Relaxed structures: MgZn2O3

One point defect at a time was put into strained MgZn2O3: O vacancy (next to 4 Zn); Mg interstitial; Zn interstitial. The perfect cell has 24 atoms. Its lattice was held, and the atoms relaxed.

A neutral O vacancy (next to 4 Zn) in MgZn2O3 (P3m1), under +0.75% of biaxial strain in the (0001) plane ({111} on the underlying cubic axes), 24-atom cell, relaxed in PBE (VASP):
{"group": "P3m1", "cell": {"a": 6.591, "c": 7.934}, "sites": [["Mg", "1b", "1/3", "2/3", 0.9866], ["Mg", "3d", 0.3307, 0.1654, 0.999], ["O", "1b", "1/3", "2/3", 0.2406], ["O", "1c", "2/3", "1/3", 0.9255], ["O", "3d", 0.0015, 0.5008, 0.5857], ["O", "3d", 0.1648, 0.3297, 0.914], ["O", "3d", 0.3263, 0.1631, 0.2527], ["Zn", "1a", 0, 0, 0.3637], ["Zn", "1c", "2/3", "1/3", 0.6708], ["Zn", "3d", 0.0013, 0.5007, 0.3314], ["Zn", "3d", 0.157, 0.3139, 0.6598]]}

A neutral Mg interstitial in MgZn2O3 (P3m1), under +0.75% of biaxial strain in the (0001) plane ({111} on the underlying cubic axes), 24-atom cell, relaxed in PBE (VASP):
25
Lattice="3.2955 5.7079 0 -6.591 0 0 0 0 7.9342" pbc="T T T"
Mg -3.291 0.072 0.019
Mg -0.005 0.072 0.019
Mg -1.648 2.917 0.047
O 1.648 3 1.908
O -3.252 0.109 1.977
O -0.044 0.109 1.977
O -1.648 2.932 2.008
Zn -4.943 0.851 2.601
Zn -3.198 3.967 2.593
Zn -0.098 3.967 2.593
Zn -1.648 1.068 2.716
Zn -4.943 2.826 3.942
O -1.648 1.062 4.701
O -3.35 3.936 4.714
O 0.055 3.936 4.714
O -4.943 0.887 4.766
Zn -1.648 4.735 5.428
Mg 1.648 4.972 5.408
Zn -3.235 1.919 5.456
Zn -0.06 1.919 5.456
O 1.648 4.868 7.335
O -3.282 1.974 7.407
O -0.014 1.974 7.407
O -1.648 4.811 7.433
Mg 1.648 2.953 7.882

A neutral Zn interstitial in MgZn2O3 (P3m1), under +0.75% of biaxial strain in the (0001) plane ({111} on the underlying cubic axes), 24-atom cell, relaxed in PBE (VASP):
{"group": "P3m1", "cell": {"a": 6.591, "c": 7.934}, "sites": [["Mg", "1a", 0, 0, 0.9885], ["Mg", "3d", 0.5003, 0.0006, 0.9961], ["O", "1a", 0, 0, 0.2375], ["O", "1b", "1/3", "2/3", 0.9301], ["O", "1c", "2/3", "1/3", 0.5842], ["O", "3d", 0.1713, 0.3426, 0.5861], ["O", "3d", 0.3363, 0.1681, 0.9259], ["O", "3d", 0.5031, 0.0061, 0.2428], ["Zn", "1a", 0, 0, 0.4955], ["Zn", "1b", "1/3", "2/3", 0.6783], ["Zn", "1c", "2/3", "1/3", 0.3341], ["Zn", "3d", 0.1791, 0.3583, 0.3201], ["Zn", "3d", 0.3509, 0.1755, 0.6801]]}
